Relaxed structures: Nb2RuAl3

In Nb2RuAl3, every Al atom was replaced by Ti, Cu or Ag. Each began in the structure of Nb2RuAl3, and the atoms and the lattice relaxed within its symmetry.

Nb2RuAl3 (P63/mmc), relaxed in PBEsol (our DFT code):
{"group": "P6_3/mmc", "cell": {"a": 5.162, "c": 7.929}, "sites": [["Al", "6h", 0.169, 0.3381, 0.75], ["Nb", "4f", "1/3", "2/3", 0.0716], ["Ru", "2a", 0, 0, 0]]}

Nb2RuAl3 (P63/mmc), relaxed in mBEEF (VASP):
{"group": "P6_3/mmc", "cell": {"a": 5.168, "c": 7.885}, "sites": [["Al", "6h", 0.1693, 0.3386, 0.75], ["Nb", "4f", "1/3", "2/3", 0.0728], ["Ru", "2a", 0, 0, 0]]}

Nb2RuAl3 (P63/mmc), relaxed in HISS (our DFT code):
{"group": "P6_3/mmc", "cell": {"a": 5.144, "c": 7.947}, "sites": [["Al", "6h", 0.1681, 0.3362, 0.75], ["Nb", "4f", "1/3", "2/3", 0.0725], ["Ru", "2a", 0, 0, 0]]}

Nb2RuTi3 (P63/mmc), relaxed in r2SCAN (our DFT code):
{"group": "P6_3/mmc", "cell": {"a": 5.434, "c": 7.845}, "sites": [["Nb", "4f", "1/3", "2/3", 0.0638], ["Ru", "2a", 0, 0, 0], ["Ti", "6h", 0.1697, 0.3393, 0.75]]}

Nb2RuTi3 (P63/mmc), relaxed in HSE06 (our DFT code):
{"group": "P6_3/mmc", "cell": {"a": 5.417, "c": 7.829}, "sites": [["Nb", "4f", "1/3", "2/3", 0.0645], ["Ru", "2a", 0, 0, 0], ["Ti", "6h", 0.1697, 0.3394, 0.75]]}

Nb2RuCu3 (P63/mmc), relaxed in r2SCAN (our DFT code):
{"group": "P6_3/mmc", "cell": {"a": 4.795, "c": 8.44}, "sites": [["Cu", "6h", 0.1691, 0.3381, 0.75], ["Nb", "4f", "1/3", "2/3", 0.0518], ["Ru", "2a", 0, 0, 0]]}

Nb2RuCu3 (P63/mmc), relaxed in HSE06 (our DFT code):
{"group": "P6_3/mmc", "cell": {"a": 4.778, "c": 8.543}, "sites": [["Cu", "6h", 0.1686, 0.3372, 0.75], ["Nb", "4f", "1/3", "2/3", 0.0506], ["Ru", "2a", 0, 0, 0]]}

Nb2RuAg3 (P63/mmc), unstable to distortion according to a learned potential, relaxed in r2SCAN (our DFT code):
{"group": "P6_3/mmc", "cell": {"a": 5.108, "c": 9.118}, "sites": [["Ag", "6h", 0.1678, 0.3355, 0.75], ["Nb", "4f", "1/3", "2/3", 0.0424], ["Ru", "2a", 0, 0, 0]]}

Nb2RuAg3 (P63/mmc), unstable to distortion according to a learned potential, relaxed in mBEEF (VASP):
{"group": "P6_3/mmc", "cell": {"a": 5.083, "c": 9.086}, "sites": [["Ag", "6h", 0.1677, 0.3354, 0.75], ["Nb", "4f", "1/3", "2/3", 0.0395], ["Ru", "2a", 0, 0, 0]]}

Nb2RuAg3 (P63/mmc), unstable to distortion according to a learned potential, relaxed in HISS (our DFT code):
{"group": "P6_3/mmc", "cell": {"a": 5.08, "c": 9.15}, "sites": [["Ag", "6h", 0.1676, 0.3353, 0.75], ["Nb", "4f", "1/3", "2/3", 0.0444], ["Ru", "2a", 0, 0, 0]]}

Nb2RuAg3 (P63/mmc), unstable to distortion according to a learned potential, relaxed in HSE06 (our DFT code):
{"group": "P6_3/mmc", "cell": {"a": 5.092, "c": 9.155}, "sites": [["Ag", "6h", 0.1676, 0.3353, 0.75], ["Nb", "4f", "1/3", "2/3", 0.0419], ["Ru", "2a", 0, 0, 0]]}

Nb2RuCu3 (P63/mmc), held on the lattice of Nb2RuAl3, relaxed in PBEsol (our DFT code):
{"group": "P6_3/mmc", "cell": {"a": 5.162, "c": 7.929}, "sites": [["Cu", "6h", 0.1731, 0.3461, 0.75], ["Nb", "4f", "1/3", "2/3", 0.0559], ["Ru", "2a", 0, 0, 0]]}

Nb2RuCu3 (P63/mmc), held on the lattice of Nb2RuAl3, relaxed in r2SCAN (our DFT code):
{"group": "P6_3/mmc", "cell": {"a": 5.177, "c": 7.988}, "sites": [["Cu", "6h", 0.1728, 0.3455, 0.75], ["Nb", "4f", "1/3", "2/3", 0.0576], ["Ru", "2a", 0, 0, 0]]}

Nb2RuCu3 (P63/mmc), held on the lattice of Nb2RuAl3, relaxed in HSE06 (our DFT code):
{"group": "P6_3/mmc", "cell": {"a": 5.168, "c": 7.939}, "sites": [["Cu", "6h", 0.1727, 0.3454, 0.75], ["Nb", "4f", "1/3", "2/3", 0.06], ["Ru", "2a", 0, 0, 0]]}
